Relaxed structures: In4Se3S

The amount of Ga in a sheet of In4Se3S was varied, by putting it in place of one In atom (site 1 of 4) in cells of 32, 16 and 8 atoms. In each cell the atoms and the in-plane lattice relaxed.

A sheet of In4Se3S, relaxed in HSE06:
8
Lattice="6.9242 0 0 0 3.9999 0 0 0 18.4504" pbc="T T F"
Se 4.612 0 6.558
Se 1.15 2 6.554
In 2.302 0 7.831
In 5.767 2 7.831
In 2.287 0 10.631
In 5.785 2 10.63
S 1.151 2 11.719
Se 4.613 0 11.904

A sheet of In4Se3S, relaxed in r2SCAN+D4:
8
Lattice="6.8933 0 0 0 3.9824 0 0 0 18.4504" pbc="T T F"
Se 4.591 0 6.546
Se 1.146 1.991 6.544
In 2.292 0 7.836
In 5.741 1.991 7.834
In 2.278 0 10.626
In 5.758 1.991 10.624
S 1.145 1.991 11.733
Se 4.593 0 11.914

Ga substituting for In (site 1 of 4) in a sheet of In4Se3S, 6.25% Ga, relaxed in HSE06:
32
Lattice="-6.8934 7.9671 0 -6.8934 -7.9671 0 0 0 18.4504" pbc="T T F"
Se -5.757 -5.975 6.542
Se -9.2 -3.985 6.549
Se -5.746 -1.999 6.53
Se -2.307 0.002 6.549
Se -5.746 5.982 6.53
Se -9.171 0.032 6.613
Se -5.788 1.992 6.599
Se -9.171 3.951 6.613
In -8.05 -5.975 7.836
In -4.608 -3.985 7.827
In -8.037 -2.003 7.831
In -11.501 0.002 7.827
In -4.607 -0.01 7.826
In -4.607 3.993 7.826
In -8.037 5.986 7.831
In -8.042 1.992 7.984
In -8.04 -5.975 10.639
In -4.604 -4.008 10.622
In -8.009 -1.995 10.627
In -11.497 0.024 10.622
In -4.649 -0.016 10.62
Ga -8.003 1.992 10.638
In -4.649 3.999 10.62
In -8.009 5.979 10.627
S -5.875 1.992 11.636
S -5.754 -5.975 11.739
S -5.731 -2.019 11.743
S -5.731 6.003 11.743
Se -9.113 0.11 11.809
Se -9.113 3.874 11.809
Se -9.223 -3.975 11.911
Se -2.33 -0.009 11.911

Ga substituting for In (site 1 of 4) in a sheet of In4Se3S, 6.25% Ga, relaxed in PBEsol:
32
Lattice="-6.8228 7.8855 0 -6.8228 -7.8855 0 0 0 18.4504" pbc="T T F"
Se -5.698 -5.914 6.522
Se -9.106 -3.945 6.53
Se -5.686 -1.978 6.51
Se -2.283 0.002 6.53
Se -5.686 5.921 6.51
Se -9.074 0.037 6.6
Se -5.734 1.971 6.584
Se -9.074 3.906 6.6
In -7.967 -5.914 7.846
In -4.561 -3.944 7.838
In -7.952 -1.983 7.841
In -11.384 0.002 7.838
In -4.56 -0.01 7.836
In -4.56 3.953 7.836
In -7.952 5.926 7.841
In -7.958 1.971 8.007
In -7.958 -5.914 10.624
In -4.558 -3.966 10.608
In -7.927 -1.978 10.613
In -11.381 0.023 10.608
In -4.602 -0.016 10.607
Ga -7.922 1.971 10.633
In -4.602 3.959 10.607
In -7.927 5.921 10.613
S -5.815 1.971 11.658
S -5.696 -5.914 11.76
S -5.673 -1.998 11.765
Se -9.019 0.108 11.823
Se -9.019 3.835 11.823
S -5.673 5.941 11.765
Se -9.13 -3.935 11.926
Se -2.307 -0.008 11.926

Ga substituting for In (site 1 of 4) in a sheet of In4Se3S, 6.25% Ga, relaxed in r2SCAN:
32
Lattice="-6.8891 7.9627 0 -6.8891 -7.9627 0 0 0 18.4504" pbc="T T F"
Se -5.754 -5.972 6.532
Se -9.195 -3.983 6.538
Se -5.742 -1.998 6.519
Se -2.306 0.002 6.538
Se -5.742 5.979 6.519
Se -9.164 0.035 6.608
Se -5.786 1.991 6.594
Se -9.164 3.947 6.608
In -8.046 -5.972 7.835
In -4.605 -3.983 7.827
In -8.031 -2.003 7.831
In -11.495 0.002 7.827
In -4.604 -0.011 7.826
In -4.604 3.992 7.826
In -8.031 5.984 7.831
In -8.037 1.991 7.996
In -8.036 -5.972 10.636
In -4.601 -4.006 10.619
In -8.003 -1.996 10.624
In -11.49 0.025 10.619
In -4.646 -0.017 10.618
Ga -7.998 1.991 10.642
In -4.646 3.998 10.618
In -8.003 5.978 10.624
S -5.874 1.991 11.644
S -5.752 -5.972 11.751
S -5.727 -2.019 11.756
Se -9.105 0.111 11.813
Se -9.105 3.87 11.813
S -5.727 6 11.756
Se -9.218 -3.972 11.92
Se -2.329 -0.009 11.92

Ga substituting for In (site 1 of 4) in a sheet of In4Se3S, 6.25% Ga, relaxed in r2SCAN+D4:
32
Lattice="-6.8623 7.9319 0 -6.8623 -7.9319 0 0 0 18.4504" pbc="T T F"
Se -5.731 -5.949 6.531
Se -9.159 -3.968 6.535
Se -5.72 -1.99 6.517
Se -2.297 0.002 6.535
Se -5.72 5.956 6.517
Se -9.128 0.035 6.607
Se -5.765 1.983 6.594
Se -9.128 3.931 6.607
In -8.016 -5.949 7.839
In -4.588 -3.967 7.831
In -7.999 -1.995 7.834
In -11.45 0.002 7.831
In -4.586 -0.011 7.829
In -4.586 3.977 7.829
In -7.999 5.961 7.834
In -8.006 1.983 8.001
In -8.006 -5.949 10.632
In -4.583 -3.99 10.616
In -7.972 -1.99 10.62
In -11.445 0.024 10.616
In -4.627 -0.017 10.614
Ga -7.968 1.983 10.64
In -4.627 3.983 10.614
In -7.972 5.956 10.62
S -5.85 1.983 11.645
S -5.729 -5.949 11.752
S -5.705 -2.011 11.758
Se -9.07 0.11 11.815
Se -9.07 3.856 11.815
S -5.705 5.977 11.758
Se -9.182 -3.957 11.922
Se -2.32 -0.009 11.922

Ga substituting for In (site 1 of 4) in a sheet of In4Se3S, 12.5% Ga, relaxed in HSE06:
16
Lattice="6.862 3.9682 0 -6.862 3.9682 0 0 0 18.4504" pbc="T T F"
Se 1.141 1.984 6.499
Se 4.59 3.932 6.603
Se -2.272 4.005 6.603
Se 1.097 5.952 6.593
In -1.129 1.984 7.824
In -4.592 3.982 7.823
In 2.27 3.955 7.823
In -1.147 5.952 7.993
In -1.098 1.984 10.611
In 2.246 3.941 10.613
In -4.616 3.995 10.613
Ga -1.113 5.952 10.655
S 1.033 5.952 11.645
S 1.141 1.984 11.78
Se 4.626 3.879 11.818
Se -2.236 4.057 11.818

Ga substituting for In (site 1 of 4) in a sheet of In4Se3S, 12.5% Ga, relaxed in PBEsol:
16
Lattice="6.7921 3.9278 0 -6.7921 3.9278 0 0 0 18.4504" pbc="T T F"
Se 1.13 1.964 6.478
Se 4.546 3.886 6.588
Se -2.246 3.97 6.588
Se 1.08 5.892 6.578
In -1.115 1.964 7.832
In -4.547 3.942 7.833
In 2.245 3.914 7.833
In -1.134 5.892 8.014
In -1.085 1.964 10.595
In 2.222 3.901 10.6
In -4.57 3.955 10.6
Ga -1.102 5.892 10.649
S 1.022 5.892 11.666
S 1.13 1.964 11.801
Se 4.579 3.84 11.831
Se -2.213 4.016 11.831

Ga substituting for In (site 1 of 4) in a sheet of In4Se3S, 12.5% Ga, relaxed in r2SCAN:
16
Lattice="6.8574 3.9658 0 -6.8574 3.9658 0 0 0 18.4504" pbc="T T F"
Se 1.141 1.983 6.487
Se 4.589 3.927 6.597
Se -2.269 4.004 6.597
Se 1.095 5.949 6.588
In -1.127 1.983 7.823
In -4.589 3.98 7.822
In 2.268 3.952 7.822
In -1.146 5.949 8.003
In -1.095 1.983 10.607
In 2.243 3.938 10.61
In -4.614 3.994 10.61
Ga -1.113 5.949 10.658
S 1.028 5.949 11.654
S 1.14 1.983 11.793
Se 4.625 3.876 11.822
Se -2.233 4.056 11.822

Ga substituting for In (site 1 of 4) in a sheet of In4Se3S, 12.5% Ga, relaxed in r2SCAN+D4:
16
Lattice="6.8308 3.9505 0 -6.8308 3.9505 0 0 0 18.4504" pbc="T T F"
Se 1.136 1.975 6.485
Se 4.571 3.911 6.595
Se -2.26 3.99 6.595
Se 1.089 5.926 6.587
In -1.122 1.975 7.825
In 2.259 3.936 7.826
In -4.572 3.965 7.826
In -1.143 5.926 8.008
In -1.091 1.975 10.602
In 2.236 3.922 10.606
In -4.595 3.979 10.606
Ga -1.109 5.926 10.657
S 1.026 5.926 11.655
S 1.136 1.975 11.795
Se 4.607 3.862 11.824
Se -2.224 4.039 11.824

Ga substituting for In (site 1 of 4) in a sheet of In4Se3S, 25% Ga, relaxed in HSE06:
8
Lattice="6.8066 0 0 0 3.9307 0 0 0 18.4504" pbc="T T F"
Se 1.088 1.965 6.535
Se 4.576 0 6.648
In 2.244 0 7.812
In 5.693 1.965 7.988
In 2.207 0 10.593
Ga 5.733 1.965 10.638
Se 4.632 0 11.74
S 1.023 1.965 11.702

Ga substituting for In (site 1 of 4) in a sheet of In4Se3S, 25% Ga, relaxed in PBEsol:
8
Lattice="6.7381 0 0 0 3.8914 0 0 0 18.4504" pbc="T T F"
Se 1.071 1.946 6.516
Se 4.536 0 6.636
In 2.219 0 7.819
In 5.639 1.946 8.007
In 2.184 0 10.576
Ga 5.677 1.946 10.631
S 1.013 1.946 11.721
Se 4.585 0 11.752

Ga substituting for In (site 1 of 4) in a sheet of In4Se3S, 25% Ga, relaxed in r2SCAN:
8
Lattice="6.8026 0 0 0 3.9272 0 0 0 18.4504" pbc="T T F"
Se 1.086 1.964 6.526
Se 4.576 0 6.645
In 2.242 0 7.811
In 5.692 1.964 7.997
In 2.205 0 10.587
Ga 5.732 1.964 10.64
Se 4.631 0 11.741
S 1.019 1.964 11.711

Ga substituting for In (site 1 of 4) in a sheet of In4Se3S, 25% Ga, relaxed in r2SCAN+D4:
8
Lattice="6.776 0 0 0 3.9117 0 0 0 18.4504" pbc="T T F"
Se 1.08 1.956 6.524
Se 4.559 0 6.644
In 2.232 0 7.814
In 5.67 1.956 8.001
In 2.197 0 10.583
Ga 5.709 1.956 10.637
Se 4.612 0 11.742
S 1.016 1.956 11.713
